Relaxed structures: MgCdZn2S4

Biaxial strain was applied to MgCdZn2S4 in the (0001) plane. Positive strain is tensile. Indices refer to the conventional cell of the ordered crystal (R3m). The atoms and the rest of the lattice relaxed, so that the only stress is the imposed one.

MgCdZn2S4 (R3m), relaxed in r2SCAN (VASP):
{"group": "R3m", "cell": {"a": 3.937, "c": 38.852}, "sites": [["Cd", "3a", 0, 0, 0.5822], ["Mg", "3a", 0, 0, 0.4168], ["S", "3a", 0, 0, 0.1048], ["S", "3a", 0, 0, 0.3538], ["S", "3a", 0, 0, 0.5169], ["S", "3a", 0, 0, 0.942], ["Zn", "3a", 0, 0, 0.0018], ["Zn", "3a", 0, 0, 0.1649]]}

MgCdZn2S4 (R3m), -1.5% biaxial strain in the (0001) plane, relaxed in r2SCAN (VASP):
{"group": "R3m", "cell": {"a": 3.878, "c": 39.29}, "sites": [["Cd", "3a", 0, 0, 0.4184], ["Mg", "3a", 0, 0, 0.5836], ["S", "3a", 0, 0, 0.0575], ["S", "3a", 0, 0, 0.4828], ["S", "3a", 0, 0, 0.6459], ["S", "3a", 0, 0, 0.8947], ["Zn", "3a", 0, 0, 0.8354], ["Zn", "3a", 0, 0, 0.9986]]}

MgCdZn2S4 (R3m), -1.5% biaxial strain in the (0001) plane, relaxed in PBEsol (VASP):
{"group": "R3m", "cell": {"a": 3.858, "c": 39.096}, "sites": [["Cd", "3a", 0, 0, 0.5816], ["Mg", "3a", 0, 0, 0.4163], ["S", "3a", 0, 0, 0.1057], ["S", "3a", 0, 0, 0.3537], ["S", "3a", 0, 0, 0.5175], ["S", "3a", 0, 0, 0.9422], ["Zn", "3a", 0, 0, 0.0012], ["Zn", "3a", 0, 0, 0.1649]]}

MgCdZn2S4 (R3m), -0.75% biaxial strain in the (0001) plane, relaxed in r2SCAN (VASP):
{"group": "R3m", "cell": {"a": 3.908, "c": 39.071}, "sites": [["Cd", "3a", 0, 0, 0.5819], ["Mg", "3a", 0, 0, 0.4166], ["S", "3a", 0, 0, 0.105], ["S", "3a", 0, 0, 0.354], ["S", "3a", 0, 0, 0.5171], ["S", "3a", 0, 0, 0.9423], ["Zn", "3a", 0, 0, 0.0017], ["Zn", "3a", 0, 0, 0.1647]]}

MgCdZn2S4 (R3m), -0.75% biaxial strain in the (0001) plane, relaxed in PBEsol (VASP):
{"group": "R3m", "cell": {"a": 3.888, "c": 38.87}, "sites": [["Cd", "3a", 0, 0, 0.5819], ["Mg", "3a", 0, 0, 0.4165], ["S", "3a", 0, 0, 0.1055], ["S", "3a", 0, 0, 0.3535], ["S", "3a", 0, 0, 0.5173], ["S", "3a", 0, 0, 0.942], ["Zn", "3a", 0, 0, 0.0014], ["Zn", "3a", 0, 0, 0.1651]]}

MgCdZn2S4 (R3m), +0.75% biaxial strain in the (0001) plane, relaxed in r2SCAN (VASP):
{"group": "R3m", "cell": {"a": 3.967, "c": 38.637}, "sites": [["Cd", "3a", 0, 0, 0.5825], ["Mg", "3a", 0, 0, 0.4171], ["S", "3a", 0, 0, 0.1046], ["S", "3a", 0, 0, 0.3536], ["S", "3a", 0, 0, 0.5167], ["S", "3a", 0, 0, 0.9417], ["Zn", "3a", 0, 0, 0.002], ["Zn", "3a", 0, 0, 0.165]]}

MgCdZn2S4 (R3m), +0.75% biaxial strain in the (0001) plane, relaxed in PBEsol (VASP):
{"group": "R3m", "cell": {"a": 3.946, "c": 38.418}, "sites": [["Cd", "3a", 0, 0, 0.5826], ["Mg", "3a", 0, 0, 0.417], ["S", "3a", 0, 0, 0.1049], ["S", "3a", 0, 0, 0.3531], ["S", "3a", 0, 0, 0.5169], ["S", "3a", 0, 0, 0.9415], ["Zn", "3a", 0, 0, 0.0018], ["Zn", "3a", 0, 0, 0.1654]]}

MgCdZn2S4 (R3m), +1.5% biaxial strain in the (0001) plane, relaxed in r2SCAN (VASP):
{"group": "R3m", "cell": {"a": 3.996, "c": 38.426}, "sites": [["Cd", "3a", 0, 0, 0.5829], ["Mg", "3a", 0, 0, 0.4173], ["S", "3a", 0, 0, 0.1043], ["S", "3a", 0, 0, 0.3534], ["S", "3a", 0, 0, 0.5166], ["S", "3a", 0, 0, 0.9415], ["Zn", "3a", 0, 0, 0.0021], ["Zn", "3a", 0, 0, 0.1651]]}

MgCdZn2S4 (R3m), +1.5% biaxial strain in the (0001) plane, relaxed in PBEsol (VASP):
{"group": "R3m", "cell": {"a": 3.976, "c": 38.191}, "sites": [["Cd", "3a", 0, 0, 0.5829], ["Mg", "3a", 0, 0, 0.4172], ["S", "3a", 0, 0, 0.1046], ["S", "3a", 0, 0, 0.353], ["S", "3a", 0, 0, 0.5168], ["S", "3a", 0, 0, 0.9413], ["Zn", "3a", 0, 0, 0.002], ["Zn", "3a", 0, 0, 0.1655]]}

MgCdZn2S4 (R3m), +1.5% biaxial strain in the (0001) plane, other dimensions held, relaxed in r2SCAN (VASP):
{"group": "R3m", "cell": {"a": 3.996, "c": 38.854}, "sites": [["Cd", "3a", 0, 0, 0.5827], ["Mg", "3a", 0, 0, 0.4171], ["S", "3a", 0, 0, 0.1046], ["S", "3a", 0, 0, 0.3536], ["S", "3a", 0, 0, 0.5168], ["S", "3a", 0, 0, 0.9416], ["Zn", "3a", 0, 0, 0.0019], ["Zn", "3a", 0, 0, 0.165]]}

MgCdZn2S4 (R3m), +1.5% biaxial strain in the (0001) plane, other dimensions held, relaxed in PBEsol (VASP):
{"group": "R3m", "cell": {"a": 3.976, "c": 38.643}, "sites": [["Cd", "3a", 0, 0, 0.5827], ["Mg", "3a", 0, 0, 0.417], ["S", "3a", 0, 0, 0.1049], ["S", "3a", 0, 0, 0.3531], ["S", "3a", 0, 0, 0.517], ["S", "3a", 0, 0, 0.9414], ["Zn", "3a", 0, 0, 0.0017], ["Zn", "3a", 0, 0, 0.1653]]}
